Relaxed structures: Zr10CrSb5

A uniaxial stress strained Zr10CrSb5 along [110]. Positive strain is tensile. Indices refer to the conventional cell of the ordered crystal (I422). The atoms and the rest of the lattice relaxed, so that the only stress is the imposed one.

Zr10CrSb5 (I422), relaxed in PBEsol (VASP):
{"group": "I422", "cell": {"a": 11.07, "c": 5.488}, "sites": [["Cr", "2a", 0, 0, 0], ["Sb", "2b", 0, 0, 0.5], ["Sb", "8j", 0.1634, 0.3366, 0.25], ["Zr", "4c", 0, 0.5, 0], ["Zr", "16k", 0.0764, 0.2134, 0.7611]]}

Zr10CrSb5 (I422), relaxed in revPBE (SIESTA):
{"group": "I422", "cell": {"a": 11.252, "c": 5.63}, "sites": [["Cr", "2a", 0, 0, 0], ["Sb", "2b", 0, 0, 0.5], ["Sb", "8j", 0.1632, 0.3368, 0.25], ["Zr", "4c", 0, 0.5, 0], ["Zr", "16k", 0.076, 0.2129, 0.762]]}

Zr10CrSb5 (I422), -1% uniaxial strain along [110], relaxed in PBEsol (VASP):
{"group": "F222", "cell": {"a": 5.502, "b": 15.499, "c": 15.698}, "sites": [["Cr", "4a", 0, 0, 0], ["Sb", "4b", 0, 0, 0.5], ["Sb", "8h", 0.25, 0.25, 0.0867], ["Sb", "8i", 0.25, 0.0864, 0.75], ["Zr", "8j", 0.0011, 0.25, 0.25], ["Zr", "16k", 0.2381, 0.1451, 0.9312], ["Zr", "16k", 0.2397, 0.0685, 0.1448]]}

Zr10CrSb5 (I422), -1% uniaxial strain along [110], relaxed in revPBE (SIESTA):
{"group": "F222", "cell": {"a": 5.645, "b": 15.753, "c": 15.953}, "sites": [["Cr", "4a", 0, 0, 0], ["Sb", "4b", 0, 0, 0.5], ["Sb", "8h", 0.25, 0.25, 0.0868], ["Sb", "8i", 0.25, 0.0866, 0.75], ["Zr", "8j", 0.001, 0.25, 0.25], ["Zr", "16k", 0.2371, 0.1447, 0.9312], ["Zr", "16k", 0.2388, 0.0684, 0.1444]]}

Zr10CrSb5 (I422), +1% uniaxial strain along [110], relaxed in PBEsol (VASP):
{"group": "F222", "cell": {"a": 5.473, "b": 15.619, "c": 15.812}, "sites": [["Cr", "4a", 0, 0, 0], ["Sb", "4b", 0, 0, 0.5], ["Sb", "8h", 0.25, 0.25, 0.0868], ["Sb", "8i", 0.25, 0.0865, 0.75], ["Zr", "8j", 0.001, 0.25, 0.25], ["Zr", "16k", 0.2382, 0.145, 0.9316], ["Zr", "16k", 0.2396, 0.0682, 0.1447]]}

Zr10CrSb5 (I422), +1% uniaxial strain along [110], relaxed in revPBE (SIESTA):
{"group": "F222", "cell": {"a": 5.614, "b": 15.878, "c": 16.071}, "sites": [["Cr", "4a", 0, 0, 0], ["Sb", "4b", 0, 0, 0.5], ["Sb", "8h", 0.25, 0.25, 0.087], ["Sb", "8i", 0.25, 0.0866, 0.75], ["Zr", "8j", 0.0008, 0.25, 0.25], ["Zr", "16k", 0.2374, 0.1445, 0.9316], ["Zr", "16k", 0.2388, 0.0681, 0.1443]]}

Zr10CrSb5 (I422), +2% uniaxial strain along [110], relaxed in PBEsol (VASP):
{"group": "F222", "cell": {"a": 5.458, "b": 15.584, "c": 15.969}, "sites": [["Cr", "4a", 0, 0, 0], ["Sb", "4b", 0, 0, 0.5], ["Sb", "8h", 0.25, 0.25, 0.087], ["Sb", "8i", 0.25, 0.0863, 0.75], ["Zr", "8j", 0.0019, 0.25, 0.25], ["Zr", "16k", 0.2376, 0.145, 0.9317], ["Zr", "16k", 0.2404, 0.0679, 0.1444]]}

Zr10CrSb5 (I422), +2% uniaxial strain along [110], relaxed in revPBE (SIESTA):
{"group": "F222", "cell": {"a": 5.599, "b": 15.845, "c": 16.23}, "sites": [["Cr", "4a", 0, 0, 0], ["Sb", "4b", 0, 0, 0.5], ["Sb", "8h", 0.25, 0.25, 0.0872], ["Sb", "8i", 0.25, 0.0865, 0.75], ["Zr", "8j", 0.0016, 0.25, 0.25], ["Zr", "16k", 0.2368, 0.1445, 0.9317], ["Zr", "16k", 0.2395, 0.0678, 0.144]]}

Zr10CrSb5 (I422), +2% uniaxial strain along [110], other dimensions held, relaxed in PBEsol (VASP):
{"group": "F222", "cell": {"a": 5.488, "b": 15.656, "c": 15.969}, "sites": [["Cr", "4a", 0, 0, 0], ["Sb", "4b", 0, 0, 0.5], ["Sb", "8h", 0.25, 0.25, 0.0871], ["Sb", "8i", 0.25, 0.0865, 0.75], ["Zr", "8j", 0.0015, 0.25, 0.25], ["Zr", "16k", 0.2376, 0.1448, 0.9318], ["Zr", "16k", 0.2399, 0.0679, 0.1443]]}

Zr10CrSb5 (I422), +2% uniaxial strain along [110], other dimensions held, relaxed in revPBE (SIESTA):
{"group": "F222", "cell": {"a": 5.63, "b": 15.912, "c": 16.23}, "sites": [["Cr", "4a", 0, 0, 0], ["Sb", "4b", 0, 0, 0.5], ["Sb", "8h", 0.25, 0.25, 0.0872], ["Sb", "8i", 0.25, 0.0866, 0.75], ["Zr", "8j", 0.0013, 0.25, 0.25], ["Zr", "16k", 0.2367, 0.1443, 0.9318], ["Zr", "16k", 0.2391, 0.0678, 0.1439]]}
